Relaxed structures: CaGeTe2

Hydrostatic pressure was applied to CaGeTe2. The atoms and the lattice relaxed at each pressure.

CaGeTe2 (R-3m), at 1 GPa, relaxed in r2SCAN (our DFT code):
{"group": "R-3m", "cell": {"a": 4.339, "c": 21.571}, "sites": [["Ca", "3a", 0, 0, 0], ["Ge", "3b", 0, 0, 0.5], ["Te", "6c", 0, 0, 0.2446]]}

CaGeTe2 (R-3m), at 1 GPa, relaxed in PBEsol (our DFT code):
{"group": "R-3m", "cell": {"a": 4.274, "c": 21.361}, "sites": [["Ca", "3a", 0, 0, 0], ["Ge", "3b", 0, 0, 0.5], ["Te", "6c", 0, 0, 0.2442]]}

CaGeTe2 (R-3m), at 1 GPa, relaxed in LDA (Quantum ESPRESSO):
{"group": "R-3m", "cell": {"a": 4.231, "c": 21.164}, "sites": [["Ca", "3a", 0, 0, 0], ["Ge", "3b", 0, 0, 0.5], ["Te", "6c", 0, 0, 0.2447]]}

CaGeTe2 (R-3m), at 2 GPa, relaxed in r2SCAN (our DFT code):
{"group": "R-3m", "cell": {"a": 4.308, "c": 21.459}, "sites": [["Ca", "3a", 0, 0, 0], ["Ge", "3b", 0, 0, 0.5], ["Te", "6c", 0, 0, 0.2446]]}

CaGeTe2 (R-3m), at 2 GPa, relaxed in PBEsol (our DFT code):
{"group": "R-3m", "cell": {"a": 4.244, "c": 21.255}, "sites": [["Ca", "3a", 0, 0, 0], ["Ge", "3b", 0, 0, 0.5], ["Te", "6c", 0, 0, 0.2442]]}

CaGeTe2 (R-3m), at 2 GPa, relaxed in LDA (Quantum ESPRESSO):
{"group": "R-3m", "cell": {"a": 4.204, "c": 21.065}, "sites": [["Ca", "3a", 0, 0, 0], ["Ge", "3b", 0, 0, 0.5], ["Te", "6c", 0, 0, 0.2447]]}

CaGeTe2 (R-3m), at 3 GPa, relaxed in r2SCAN (our DFT code):
{"group": "R-3m", "cell": {"a": 4.279, "c": 21.352}, "sites": [["Ca", "3a", 0, 0, 0], ["Ge", "3b", 0, 0, 0.5], ["Te", "6c", 0, 0, 0.2446]]}

CaGeTe2 (R-3m), at 3 GPa, relaxed in PBEsol (our DFT code):
{"group": "R-3m", "cell": {"a": 4.216, "c": 21.157}, "sites": [["Ca", "3a", 0, 0, 0], ["Ge", "3b", 0, 0, 0.5], ["Te", "6c", 0, 0, 0.2443]]}

CaGeTe2 (R-3m), at 3 GPa, relaxed in LDA (Quantum ESPRESSO):
{"group": "R-3m", "cell": {"a": 4.179, "c": 20.974}, "sites": [["Ca", "3a", 0, 0, 0], ["Ge", "3b", 0, 0, 0.5], ["Te", "6c", 0, 0, 0.2448]]}

CaGeTe2 (R-3m), at 4 GPa, relaxed in r2SCAN (our DFT code):
{"group": "R-3m", "cell": {"a": 4.253, "c": 21.254}, "sites": [["Ca", "3a", 0, 0, 0], ["Ge", "3b", 0, 0, 0.5], ["Te", "6c", 0, 0, 0.2446]]}

CaGeTe2 (R-3m), at 4 GPa, relaxed in PBEsol (our DFT code):
{"group": "R-3m", "cell": {"a": 4.191, "c": 21.065}, "sites": [["Ca", "3a", 0, 0, 0], ["Ge", "3b", 0, 0, 0.5], ["Te", "6c", 0, 0, 0.2443]]}

CaGeTe2 (R-3m), at 4 GPa, relaxed in LDA (Quantum ESPRESSO):
{"group": "R-3m", "cell": {"a": 4.155, "c": 20.892}, "sites": [["Ca", "3a", 0, 0, 0], ["Ge", "3b", 0, 0, 0.5], ["Te", "6c", 0, 0, 0.2448]]}
